Crystal record: ZnSc2Se2Te2 (C2)

ZnSc2Se2Te2 was built from ZnAl2Se2Te2 (C2; itself made from CdIn2Te4 by substitution) by replacing Al by Sc.

How was it computed?
Structure relaxed by PBEsol in the program VASP. Relaxed separately: the machine-learned potential SevenNet-l3i5.

Computing times, on virtual CPUs of a shared server
Method | k-points | One run
PBEsol (VASP) | 5×5×6 | 4.4 min on 2 CPUs
SevenNet-l3i5 | n/a | under 1 s on 1 CPU
One run is the wall time to compute the 7-atom cell from scratch, at fixed geometry with those k-points, plus any analysis of its bands, orbitals and charges, which differs between methods.

Spin-orbit coupling is left out of the properties listed below, though the crystal holds Te. In PBEsol, the valence edge lies off the points of symmetry and was only roughly located, which at times puts the hole mass 10% or more off.

Where are the atoms?
{"space_group": "C2 (No. 5)", "abc_angstrom": [8.389, 11.871, 5.758], "angles": [90, 132.62, 90], "sites": [["Sc", "2a", 0, 0.5154, 0], ["Sc", "2b", 0, 0.2399, 0.5], ["Zn", "2a", 0, 0.0028, 0], ["Se", "4c", 0.2442, 0.127, 0.0146], ["Te", "4c", 0.2769, 0.3689, 0.5037]]}

Sc has 2 Se at 2.56 to 2.57 and 2 Te at 2.77 to 2.78 Å; Zn has 2 Se at 2.48 and 2 Te at 2.64 Å.

What does the calculation predict?
Property | PBEsol | SevenNet-l3i5
Band gap (eV) | 1.20 | n/a
Formation energy (eV/atom) | −0.916 | −1.014
Volume per atom (Å³) | 30.14 | 32.52
Bulk modulus (GPa) | n/a | 24
Harmonic-mean hole mass (m_e) | 1.42 | n/a

In PBEsol the gap is indirect; the valence edge is mainly Te p and Sc d; the conduction edge is mainly Sc d.

What is known of its stability?
At 0 K, SevenNet-l3i5 finds no imaginary vibration in a supercell of 56 atoms.